Computed properties of Rb2TiH5 (P4/mmm)

Rb2TiH5 was modelled from Rb2TiF5 (P4/mmm) by replacing F by H.

The geometry is from r2SCAN (VASP, 520 eV cutoff) under symmetry constraints. Values from PBEsol (GPAW) and the machine-learned potential SevenNet-l3i5 follow a separate relaxation.

Computing times, on virtual CPUs of a shared Intel Xeon server
Method | k-points | One run
r2SCAN (VASP) | 6×6×9 | not given
r2SCAN (GPAW) | 6×6×9 | 3.4 min on 8 CPUs
PBEsol (GPAW) | 6×6×9 | 4 min on 2 CPUs
SevenNet-l3i5 | n/a | under 1 s on 1 CPU
PBEsol+DMFT (w2dynamics) | 10×6×6 | not given
One run is the wall time to compute the 8-atom cell from scratch, at fixed geometry with those k-points, plus any analysis of its bands, orbitals and charges, which differs between methods. DMFT's k-points and times are for primitive cells, which can have fewer atoms, and one run covers its bands and all the iterations of its loop.

r2SCAN tends to overstate a metal's moments. The density of states is a broadened average over interpolated bands, and can be 20% or more from the value at the Fermi level itself. Bulk Rb2TiH5 was computed with parallel spins. At its relaxed geometry under PBEsol, one antiparallel start ends about 70 meV per magnetic atom higher, and no other order was tried.

data_Rb2TiH5
_symmetry_space_group_name_H-M 'P4/mmm'
_symmetry_Int_Tables_number 123
_cell_length_a 6.467
_cell_length_b 6.467
_cell_length_c 3.754
_cell_angle_alpha 90
_cell_angle_beta 90
_cell_angle_gamma 90
loop_
_atom_site_label
_atom_site_fract_x
_atom_site_fract_y
_atom_site_fract_z
H1 0 0 0.5
H2 0.2046 0.2046 0
Ti1 0 0 0
Rb1 0 0.5 0.5

Property | r2SCAN | PBEsol | SevenNet-l3i5
Formation energy (eV/atom) | −0.216 | −0.133 | −0.219
Spin moment per atom (μB) | 0.13 | 0.12 | n/a
Volume per atom (Å³) | 19.63 | 18.88 | 20.57
Bulk modulus (GPa) | n/a | n/a | 14
Density of states at E_F (states/eV per atom) | 0.22 | 0.37 | n/a

It has no band gap in r2SCAN, and the states at the Fermi level are mainly Ti d. The hybrid HSE06 in the program VASP has no result, as it failed a test of convergence. Dynamical mean-field theory (PBEsol+DMFT in w2dynamics; U = 4.6 eV and J = 0.57 eV on Ti d) describes the paramagnet at 600 K. Such results depend on U and J, and a gap is typically 0.6 eV off. The paramagnet is an insulator, whose states are 96% Ti d just below the gap and 95% just above. It has a gap of about 0.3 eV and unscreened d moments of up to 1.0 μB.

At 0 K, SevenNet-l3i5 finds it unstable, with imaginary vibration at the zone centre (down to 362i cm⁻¹).